Relaxed structures: WSeS

A uniaxial stress strained WSeS along [11-20]. Positive strain is tensile. Indices refer to the conventional cell of the ordered crystal (P-6m2). The atoms and the rest of the lattice relaxed, so that the only stress is the imposed one.

WSeS (P-6m2), -0.75% uniaxial strain along [11-20], relaxed in PBE+D3(BJ) (VASP):
{"group": "Amm2", "cell": {"a": 24.97, "b": 3.191, "c": 5.577}, "sites": [["S", "4c", 0.0623, 0, 0.334], ["S", "4c", 0.1791, 0, 0.6659], ["Se", "4c", 0.31, 0, 0.666], ["Se", "4c", 0.4313, 0, 0.3341], ["W", "2a", 0, 0, 0.6668], ["W", "2b", 0.5, 0, 0.6668], ["W", "4c", 0.241, 0, 0.3332]]}

WSeS (P-6m2), -1.5% uniaxial strain along [11-20], relaxed in PBE+D3(BJ) (VASP):
{"group": "Amm2", "cell": {"a": 24.997, "b": 3.167, "c": 5.584}, "sites": [["S", "4c", 0.0624, 0, 0.3345], ["S", "4c", 0.179, 0, 0.6652], ["Se", "4c", 0.3101, 0, 0.6653], ["Se", "4c", 0.4312, 0, 0.335], ["W", "2a", 0, 0, 0.6669], ["W", "2b", 0.5, 0, 0.667], ["W", "4c", 0.2409, 0, 0.3331]]}

WSeS (P-6m2), -2.25% uniaxial strain along [11-20], relaxed in PBE+D3(BJ) (VASP):
{"group": "Amm2", "cell": {"a": 25.024, "b": 3.143, "c": 5.591}, "sites": [["S", "4c", 0.0625, 0, 0.3352], ["S", "4c", 0.1789, 0, 0.6645], ["Se", "4c", 0.3102, 0, 0.6646], ["Se", "4c", 0.4311, 0, 0.3357], ["W", "2a", 0, 0, 0.667], ["W", "2b", 0.5, 0, 0.6672], ["W", "4c", 0.2409, 0, 0.3329]]}

WSeS (P-6m2), -2.25% uniaxial strain along [11-20], other dimensions held, relaxed in PBE+D3(BJ) (VASP):
{"group": "Amm2", "cell": {"a": 24.943, "b": 3.143, "c": 5.569}, "sites": [["S", "4c", 0.0627, 0, 0.3349], ["S", "4c", 0.1786, 0, 0.6648], ["Se", "4c", 0.3104, 0, 0.6649], ["Se", "4c", 0.4308, 0, 0.3354], ["W", "2a", 0, 0, 0.6669], ["W", "2b", 0.5, 0, 0.6671], ["W", "4c", 0.2409, 0, 0.333]]}
